Orthorhombic EuOs2C2 from first principles

The starting structure is that of PrOs2B2 (Fddd), with Pr replaced by Eu, and B replaced by C.

Method
VASP relaxed the atoms and the lattice in PBE+U, with PBE PAW potentials (C, Eu, Os), a 520 eV cutoff, Gaussian smearing of 0.1 eV, U = 6 eV on Eu f and 6×6×6 k-points along the computed cell's own vectors. The spins are collinear and spin–orbit coupling is left out, so no moment has an orbital part. An atom's moment is the part within a sphere round it, so the atoms' moments needn't add up to the cell's. In a test, a search of spin orders like the one below ended with antiparallel spins for three in four known antiferromagnets, and with parallel ones for seven in eight ferromagnets.

Computing times, on virtual CPUs of a shared Intel Xeon server
Method | k-points | Work | Runs | Total CPU time
PBE+U (VASP) | 6×6×6 | 1 cell of 10 atoms, relaxed | 6 | 31 h
A total includes any relaxation, mostly from another method's geometry, and further runs for band edges, spin states, other properties or references, whose cells and meshes can differ.

The PBE+U formation energy is against the pure elements, each relaxed by the same method, and has no fitted corrections. In a test on known compounds, such values lay typically 0.05 eV per atom from measured enthalpies, and over 0.18 in one case of ten.

Structure
The crystal is orthorhombic, Fddd (No. 70, origin choice 1), with a = 6.220 Å, b = 9.246 Å, c = 10.073 Å. These and the sites are of the conventional cell, and the computed one has 10 atoms.

Element | Site | Position | Spin moment in PBE+U (μB)
C | 16f | 0, 0.3224, 0 | −0.01
Eu | 8a | 0, 0, 0 | 6.71
Os | 16g | 0, 0, 0.3653 | −0.03

Results
Property | Method and value
Net spin moment of the 10-atom cell | PBE+U gives 13.98 μB
Formation energy | PBE+U gives 0.146 eV/atom
Volume | PBE+U gives 14.48 Å³ per atom

In PBE+U the state given has parallel spins, and no gap or one of under 0.1 eV. Its spins started with sizes of 7 μB on Eu. The crystal was first relaxed from a start with parallel spins, and two other patterns of signs were then tried at that geometry. The first state is the one given. The nearest other had antiparallel spins that cancel, and lay 4 meV per atom of Eu above it. So small a difference leaves the true order open. The relaxation kept the symmetry of the atoms and their starting spins. Any distortions of under 0.02 Å were then averaged out.

As the formation energy is positive, the crystal is unstable against its elements in this method.